Relaxed structures: NaScP2S6

In NaScP2S6, one Sc atom in 4 was replaced by Mg, Zr or Hf. All runs used one cell of 40 atoms, in which the atoms and the lattice relaxed.

NaScP2S6 (Fdd2), relaxed in r2SCAN+D3(BJ)-ATM:
{"group": "Fdd2", "cell": {"a": 8.018, "b": 11.163, "c": 21.721}, "sites": [["Na", "8a", 0, 0, 0.9998], ["P", "16b", 0.1122, 0.0582, 0.8281], ["S", "16b", 0.0031, 0.2299, 0.6528], ["S", "16b", 0.0171, 0.2655, 0.9988], ["S", "16b", 0.0222, 0.2274, 0.8345], ["Sc", "8a", 0, 0, 0.6671]]}

Mg substituting for Sc in NaScP2S6 (Fdd2), 1 in 4, spin-polarized, relaxed in r2SCAN:
{"group": "C2", "cell": {"a": 11.213, "b": 21.707, "c": 8.317, "beta": 90.33}, "sites": [["Mg", "2b", 0, 0.1688, 0.5], ["Na", "2a", 0, 0.0031, 0], ["Na", "2b", 0, 0.5031, 0.5], ["Na", "4c", 0.2485, 0.2515, 0.2462], ["P", "4c", 0.0576, 0.8279, 0.1103], ["P", "4c", 0.058, 0.3267, 0.6125], ["P", "4c", 0.1895, 0.0799, 0.3569], ["P", "4c", 0.1936, 0.5776, 0.8607], ["S", "4c", 0.0125, 0.2486, 0.727], ["S", "4c", 0.0135, 0.7483, 0.2234], ["S", "4c", 0.0199, 0.9024, 0.2467], ["S", "4c", 0.0203, 0.0838, 0.2758], ["S", "4c", 0.021, 0.403, 0.7436], ["S", "4c", 0.0234, 0.5836, 0.7774], ["S", "4c", 0.2273, 0.333, 0.5286], ["S", "4c", 0.2274, 0.834, 0.0289], ["S", "4c", 0.2295, 0.6514, 0.0015], ["S", "4c", 0.23, 0.1548, 0.4877], ["S", "4c", 0.2348, 0.0001, 0.4731], ["S", "4c", 0.2355, 0.4975, 0.9743], ["Sc", "2a", 0, 0.6654, 0], ["Sc", "4c", 0.2494, 0.9165, 0.2522]]}

Mg substituting for Sc in NaScP2S6 (Fdd2), 1 in 4, spin-polarized, relaxed in PBEsol:
{"group": "C2", "cell": {"a": 11.082, "b": 21.529, "c": 8.316, "beta": 90.4}, "sites": [["Mg", "2b", 0, 0.1689, 0.5], ["Na", "2a", 0, 0.0029, 0], ["Na", "2b", 0, 0.503, 0.5], ["Na", "4c", 0.2493, 0.2513, 0.2463], ["P", "4c", 0.0581, 0.3265, 0.6124], ["P", "4c", 0.0587, 0.8282, 0.1099], ["P", "4c", 0.1889, 0.0798, 0.3565], ["P", "4c", 0.1928, 0.5776, 0.8606], ["S", "4c", 0.0133, 0.2476, 0.7281], ["S", "4c", 0.0159, 0.7474, 0.2229], ["S", "4c", 0.0174, 0.0844, 0.2751], ["S", "4c", 0.0194, 0.903, 0.2478], ["S", "4c", 0.0194, 0.4033, 0.7444], ["S", "4c", 0.0203, 0.5848, 0.7766], ["S", "4c", 0.2299, 0.3333, 0.5294], ["S", "4c", 0.2303, 0.8352, 0.0273], ["S", "4c", 0.2304, 0.6516, 0.0032], ["S", "4c", 0.2319, 0.155, 0.4887], ["S", "4c", 0.2331, 0.4963, 0.9741], ["S", "4c", 0.234, 0.999, 0.4722], ["Sc", "2a", 0, 0.6654, 0], ["Sc", "4c", 0.2499, 0.4164, 0.748]]}

Mg substituting for Sc in NaScP2S6 (Fdd2), 1 in 4, spin-polarized, relaxed in r2SCAN+D3(BJ)-ATM:
{"group": "C2", "cell": {"a": 11.109, "b": 21.739, "c": 7.965, "beta": 90.63}, "sites": [["Mg", "2b", 0, 0.8272, 0.5], ["Na", "2a", 0, 0.9997, 0], ["Na", "2b", 0, 0.5008, 0.5], ["Na", "4c", 0.2483, 0.7507, 0.7485], ["P", "4c", 0.0563, 0.673, 0.3849], ["P", "4c", 0.0585, 0.1714, 0.8879], ["P", "4c", 0.1899, 0.9214, 0.6273], ["P", "4c", 0.1935, 0.4222, 0.1375], ["S", "4c", 0.013, 0.7505, 0.2603], ["S", "4c", 0.0153, 0.2508, 0.7662], ["S", "4c", 0.0186, 0.5968, 0.247], ["S", "4c", 0.0194, 0.0971, 0.745], ["S", "4c", 0.0206, 0.9179, 0.7165], ["S", "4c", 0.0238, 0.4158, 0.2267], ["S", "4c", 0.2276, 0.6663, 0.477], ["S", "4c", 0.2284, 0.1647, 0.9806], ["S", "4c", 0.2306, 0.3478, 0.9955], ["S", "4c", 0.2308, 0.8467, 0.4934], ["S", "4c", 0.2346, 0.5014, 0.0169], ["S", "4c", 0.2369, 0.0013, 0.5128], ["Sc", "2a", 0, 0.3321, 0], ["Sc", "4c", 0.2491, 0.5834, 0.2523]]}

Zr substituting for Sc in NaScP2S6 (Fdd2), 1 in 4, spin-polarized, relaxed in r2SCAN:
{"group": "C2", "cell": {"a": 11.271, "b": 21.879, "c": 8.242, "beta": 90.05}, "sites": [["Na", "2a", 0, 0.9994, 0], ["Na", "2b", 0, 0.4983, 0.5], ["Na", "4c", 0.249, 0.7488, 0.7536], ["P", "4c", 0.0576, 0.1719, 0.8899], ["P", "4c", 0.0589, 0.6702, 0.3911], ["P", "4c", 0.1904, 0.9233, 0.6414], ["P", "4c", 0.1922, 0.4222, 0.1405], ["S", "4c", 0.0136, 0.2512, 0.7756], ["S", "4c", 0.0185, 0.7507, 0.2737], ["S", "4c", 0.0206, 0.0979, 0.7515], ["S", "4c", 0.0222, 0.5962, 0.2526], ["S", "4c", 0.0231, 0.9182, 0.7253], ["S", "4c", 0.0238, 0.4155, 0.2249], ["S", "4c", 0.2267, 0.1656, 0.9725], ["S", "4c", 0.2268, 0.6644, 0.4784], ["S", "4c", 0.2287, 0.3483, 0.0015], ["S", "4c", 0.229, 0.8483, 0.5039], ["S", "4c", 0.2351, 0.5015, 0.0255], ["S", "4c", 0.2366, 0.0012, 0.5231], ["Sc", "2a", 0, 0.3339, 0], ["Sc", "4c", 0.2491, 0.0834, 0.7486], ["Zr", "2b", 0, 0.8289, 0.5]]}

Zr substituting for Sc in NaScP2S6 (Fdd2), 1 in 4, spin-polarized, relaxed in PBEsol:
{"group": "C2", "cell": {"a": 11.144, "b": 21.726, "c": 8.187, "beta": 90.13}, "sites": [["Na", "2a", 0, 0.0004, 0], ["Na", "2b", 0, 0.4994, 0.5], ["Na", "4c", 0.247, 0.7496, 0.7558], ["P", "4c", 0.0577, 0.172, 0.8889], ["P", "4c", 0.0609, 0.6702, 0.3919], ["P", "4c", 0.1892, 0.9231, 0.6408], ["P", "4c", 0.1917, 0.4224, 0.1402], ["S", "4c", 0.0141, 0.2523, 0.7745], ["S", "4c", 0.0187, 0.0977, 0.7482], ["S", "4c", 0.0203, 0.9162, 0.728], ["S", "4c", 0.0216, 0.4146, 0.2266], ["S", "4c", 0.0226, 0.596, 0.2502], ["S", "4c", 0.0247, 0.7524, 0.2739], ["S", "4c", 0.2293, 0.1649, 0.9715], ["S", "4c", 0.2294, 0.3484, 0.998], ["S", "4c", 0.2294, 0.8477, 0.5017], ["S", "4c", 0.2297, 0.6625, 0.4842], ["S", "4c", 0.2332, 0.0018, 0.5205], ["S", "4c", 0.2337, 0.5027, 0.0257], ["Sc", "2a", 0, 0.3339, 0], ["Sc", "4c", 0.2481, 0.0833, 0.7467], ["Zr", "2b", 0, 0.8292, 0.5]]}

Zr substituting for Sc in NaScP2S6 (Fdd2), 1 in 4, spin-polarized, relaxed in r2SCAN+D3(BJ)-ATM:
{"group": "C2", "cell": {"a": 11.159, "b": 21.829, "c": 7.989, "beta": 90.05}, "sites": [["Na", "2a", 0, 0.0012, 0], ["Na", "2b", 0, 0.4998, 0.5], ["Na", "4c", 0.249, 0.7503, 0.7535], ["P", "4c", 0.058, 0.1721, 0.887], ["P", "4c", 0.0593, 0.6705, 0.3881], ["P", "4c", 0.19, 0.9234, 0.6385], ["P", "4c", 0.192, 0.4224, 0.1377], ["S", "4c", 0.0149, 0.2512, 0.7669], ["S", "4c", 0.0193, 0.0977, 0.746], ["S", "4c", 0.0198, 0.7507, 0.2647], ["S", "4c", 0.0209, 0.596, 0.2475], ["S", "4c", 0.0222, 0.9177, 0.7291], ["S", "4c", 0.023, 0.4153, 0.2285], ["S", "4c", 0.2276, 0.1654, 0.976], ["S", "4c", 0.2277, 0.6643, 0.4819], ["S", "4c", 0.23, 0.3481, 0.9962], ["S", "4c", 0.2304, 0.848, 0.4986], ["S", "4c", 0.234, 0.5014, 0.017], ["S", "4c", 0.2352, 0.0011, 0.5142], ["Sc", "2a", 0, 0.333, 0], ["Sc", "4c", 0.2492, 0.0825, 0.7484], ["Zr", "2b", 0, 0.8282, 0.5]]}

Hf substituting for Sc in NaScP2S6 (Fdd2), 1 in 4, spin-polarized, relaxed in r2SCAN:
{"group": "C2", "cell": {"a": 11.256, "b": 21.86, "c": 8.225, "beta": 90.23}, "sites": [["Hf", "2b", 0, 0.8292, 0.5], ["Na", "2a", 0, 0.9991, 0], ["Na", "2b", 0, 0.4989, 0.5], ["Na", "4c", 0.2481, 0.7489, 0.7538], ["P", "4c", 0.0573, 0.1718, 0.8895], ["P", "4c", 0.0595, 0.6703, 0.3917], ["P", "4c", 0.1899, 0.9232, 0.6401], ["P", "4c", 0.1926, 0.4221, 0.1409], ["S", "4c", 0.013, 0.2511, 0.7749], ["S", "4c", 0.0178, 0.7526, 0.2777], ["S", "4c", 0.0199, 0.0977, 0.751], ["S", "4c", 0.0218, 0.918, 0.7225], ["S", "4c", 0.0223, 0.5967, 0.2513], ["S", "4c", 0.0242, 0.4153, 0.2256], ["S", "4c", 0.2267, 0.8476, 0.5028], ["S", "4c", 0.2269, 0.1657, 0.9719], ["S", "4c", 0.2273, 0.664, 0.4807], ["S", "4c", 0.229, 0.3482, 0.0015], ["S", "4c", 0.2354, 0.5014, 0.0258], ["S", "4c", 0.2362, 0.0009, 0.5213], ["Sc", "2a", 0, 0.3337, 0], ["Sc", "4c", 0.2488, 0.0834, 0.7477]]}

Hf substituting for Sc in NaScP2S6 (Fdd2), 1 in 4, spin-polarized, relaxed in PBEsol:
{"group": "C2", "cell": {"a": 11.13, "b": 21.697, "c": 8.183, "beta": 90.27}, "sites": [["Hf", "2b", 0, 0.8298, 0.5], ["Na", "2a", 0, 0.0003, 0], ["Na", "2b", 0, 0.4998, 0.5], ["Na", "4c", 0.2465, 0.7493, 0.7563], ["P", "4c", 0.0574, 0.1719, 0.8886], ["P", "4c", 0.0614, 0.6703, 0.3924], ["P", "4c", 0.1889, 0.9231, 0.6398], ["P", "4c", 0.1921, 0.4223, 0.1404], ["S", "4c", 0.0134, 0.2523, 0.774], ["S", "4c", 0.0179, 0.0975, 0.7481], ["S", "4c", 0.0192, 0.916, 0.7256], ["S", "4c", 0.022, 0.4146, 0.227], ["S", "4c", 0.0228, 0.5963, 0.2495], ["S", "4c", 0.0232, 0.7537, 0.2771], ["S", "4c", 0.2275, 0.8469, 0.5016], ["S", "4c", 0.2295, 0.1649, 0.9706], ["S", "4c", 0.2298, 0.3482, 0.9984], ["S", "4c", 0.2302, 0.6625, 0.4858], ["S", "4c", 0.2327, 0.0016, 0.5187], ["S", "4c", 0.2342, 0.5027, 0.0259], ["Sc", "2a", 0, 0.3337, 0], ["Sc", "4c", 0.2476, 0.0832, 0.7459]]}

Hf substituting for Sc in NaScP2S6 (Fdd2), 1 in 4, spin-polarized, relaxed in r2SCAN+D3(BJ)-ATM:
{"group": "C2", "cell": {"a": 11.142, "b": 21.808, "c": 7.979, "beta": 90.18}, "sites": [["Hf", "2b", 0, 0.8286, 0.5], ["Na", "2a", 0, 0.0008, 0], ["Na", "2b", 0, 0.5003, 0.5], ["Na", "4c", 0.2481, 0.7503, 0.7537], ["P", "4c", 0.0577, 0.172, 0.8867], ["P", "4c", 0.0599, 0.6707, 0.3888], ["P", "4c", 0.1896, 0.9233, 0.6376], ["P", "4c", 0.1923, 0.4223, 0.1378], ["S", "4c", 0.0142, 0.2511, 0.7664], ["S", "4c", 0.0187, 0.0974, 0.7459], ["S", "4c", 0.019, 0.7525, 0.2691], ["S", "4c", 0.0209, 0.5964, 0.2465], ["S", "4c", 0.021, 0.9175, 0.7267], ["S", "4c", 0.0233, 0.4151, 0.229], ["S", "4c", 0.2279, 0.1655, 0.9753], ["S", "4c", 0.2282, 0.8473, 0.4981], ["S", "4c", 0.2283, 0.6639, 0.484], ["S", "4c", 0.2304, 0.3479, 0.9962], ["S", "4c", 0.2343, 0.5013, 0.0171], ["S", "4c", 0.2349, 0.0009, 0.5129], ["Sc", "2a", 0, 0.3328, 0], ["Sc", "4c", 0.249, 0.0825, 0.7478]]}
